Magnetic moments of Li2Mn2SnO6 (Cmce)

The starting structure is Materials Project mp-754419.

VASP relaxed the atoms and the lattice in PBE+U, with PBE PAW potentials (Li_sv, O, Mn_pv, Sn_d), a 520 eV cutoff, Gaussian smearing of 0.05 eV, U = 3.9 eV on Mn d and 5×5×2 k-points along the computed cell's own vectors. r2SCAN was run once at that geometry, with no U, from the same starting spins. The spins are collinear and spin–orbit coupling is left out, so no moment has an orbital part. An atom's moment is the part within a sphere round it, so the atoms' moments needn't add up to the cell's. In a test, such moments on V to Ni lay typically 0.2 to 0.4 μB from measured ordered moments. In a test, a search of spin orders like the one below ended with antiparallel spins for three in four known antiferromagnets, and with parallel ones for seven in eight ferromagnets.

Computing times, on virtual CPUs of a shared Intel Xeon server
Method | k-points | Work | Runs | Total CPU time
PBE+U (VASP) | 5×5×2 | 1 cell of 22 atoms, relaxed | 6 | 95 min
r2SCAN (VASP) | 5×5×2 | 1 cell of 22 atoms, fixed geometry | 1 | 32 min
A total includes any relaxation, mostly from another method's geometry, and further runs for band edges, spin states, other properties or references, whose cells and meshes can differ.

The PBE+U formation energy is against the pure elements, each relaxed by the same method but with no U on Mn. It includes the fitted corrections of Wang et al. (2021) that the Materials Project uses: −0.687 eV for each O and −1.668 eV for each Mn. In a test on known compounds, such values lay typically 0.05 eV per atom from measured enthalpies, and over 0.18 in one case of ten. It doesn't show whether the crystal is stable against other compounds.

The crystal is orthorhombic (Cmce). Its 22-atom cell in JSON:
{"lattice_angstrom": [[4.4854, -2.7866, 0.0], [4.4854, 2.7866, 0.0], [0.0, 0.0, 10.292]], "species": ["Li", "Li", "Li", "Li", "O", "O", "O", "O", "O", "O", "O", "O", "O", "O", "O", "O", "Mn", "Mn", "Mn", "Mn", "Sn", "Sn"], "fractional": [[0.1002, 0.3998, 0.25], [0.3998, 0.1002, 0.75], [0.6002, 0.8998, 0.25], [0.8998, 0.6002, 0.75], [0.1602, 0.8398, 0.4084], [0.3398, 0.6602, 0.9084], [0.6602, 0.3398, 0.0916], [0.8398, 0.1602, 0.5916], [0.0548, 0.3053, 0.8874], [0.9452, 0.6947, 0.1126], [0.1947, 0.4452, 0.6126], [0.4452, 0.1947, 0.3874], [0.3053, 0.0548, 0.1126], [0.5548, 0.8053, 0.6126], [0.8053, 0.5548, 0.3874], [0.6947, 0.9452, 0.8874], [0.337, 0.337, 0.0], [0.837, 0.837, 0.5], [0.163, 0.163, 0.5], [0.663, 0.663, 0.0], [0.0, 0.0, 0.0], [0.5, 0.5, 0.5]]}

Spin moments in μB, in the same order of atoms:
PBE+U: 0.00 0.00 0.00 0.00 0.00 0.00 0.00 0.00 −0.06 0.06 0.06 0.06 −0.06 −0.06 −0.06 0.06 3.84 3.84 −3.84 −3.84 0.00 0.00
r2SCAN: 0.00 0.00 0.00 0.00 0.00 0.00 0.00 0.00 −0.05 0.05 0.05 0.05 −0.05 −0.05 −0.05 0.05 3.70 3.70 −3.70 −3.70 0.00 0.00

Property | Method and value
Net spin moment of the 22-atom cell | PBE+U gives 0.00 μB, r2SCAN gives 0.00 μB
Formation energy | PBE+U gives −2.102 eV/atom
Volume | PBE+U gives 11.69 Å³ per atom

In PBE+U the state given has antiparallel spins that cancel, and a gap at the computed k-points. Its spins started with sizes of 5 μB on Mn. The crystal was first relaxed from a start with parallel spins, and two other patterns of signs were then tried at that geometry. The lower lay 18 meV per atom of Mn below the first state, so it was relaxed in its turn and is the one given. The first had parallel spins, with a net moment of 16.00 μB for this cell. An order that wasn't tried may lie lower. The relaxation kept the symmetry of the atoms and their starting spins. Any distortions of under 0.02 Å were then averaged out.